Computed properties of K4LiInF8 (C2/m)

This crystal was built from K4LiAlF8 (C2/m; itself made from K2NiF4 by substitution) by replacing Al by In.

Method
We optimised the atoms and lattice with plane-wave PBE in Quantum ESPRESSO, keeping the symmetry. We then ran the hybrid HSE06@PBE (GPAW) on the result. For comparison we relaxed it with the machine-learned potential PET-MAD-S 1.6.

Computing times, on virtual CPUs of a shared server
Method | k-points | One run
PBE (Quantum ESPRESSO) | 6×6×3 | not given
r2SCAN+D3(BJ) (GPAW) | 6×6×3 | 28 min on 8 CPUs
HSE06@PBE (GPAW) | 4×4×2 | 10 min on 4 CPUs
PET-MAD-S 1.6 | n/a | under 1 s on 1 CPU
One run is the wall time to compute the 14-atom cell from scratch, at fixed geometry with those k-points, plus any analysis of its bands, orbitals and charges, which differs between methods.

A machine-learned potential finds that this structure, once disturbed, distorts and gains at least 6 meV per atom.

Structure
The crystal is monoclinic (C2/m). Its primitive cell in extended XYZ format, in Å:
14
Lattice="6.9878 -2.1049 -0.1556 6.9878 2.1049 -0.1556 -2.594 0 8.4213" pbc="T T T"
Li -1.297 0 4.211
F 6.988 0 -0.156
F 13.082 0 1.569
F 1.845 0 0.956
F 10.635 0 3.415
F 5.691 0 4.055
F -1.701 0 6.541
F 0.746 0 4.695
F 9.536 0 7.154
In 0 0 0
K 4.295 0 1.9
K 8.041 0 2.805
K 3.34 0 5.305
K 7.086 0 6.21

Li has 6 F at 2.10 to 2.37 Å; In has 6 F at 2.08 to 2.10 Å.

Properties
Band gap (eV): PBE gives 4.08, HSE06@PBE gives 6.25
Formation energy (eV/atom): PBE gives −2.727, PET-MAD-S 1.6 gives −2.994
Volume per atom (Å³): PBE gives 17.57, PET-MAD-S 1.6 gives 16.24
Bulk modulus (GPa): PET-MAD-S 1.6 gives 34
Harmonic-mean electron mass (m_e): PBE gives 0.859

In PBE the gap is indirect; the valence edge is mainly F p; the conduction edge is mainly K s and In s.

Stability
At 0 K, PET-MAD-S 1.6 finds no imaginary vibration at the zone centre.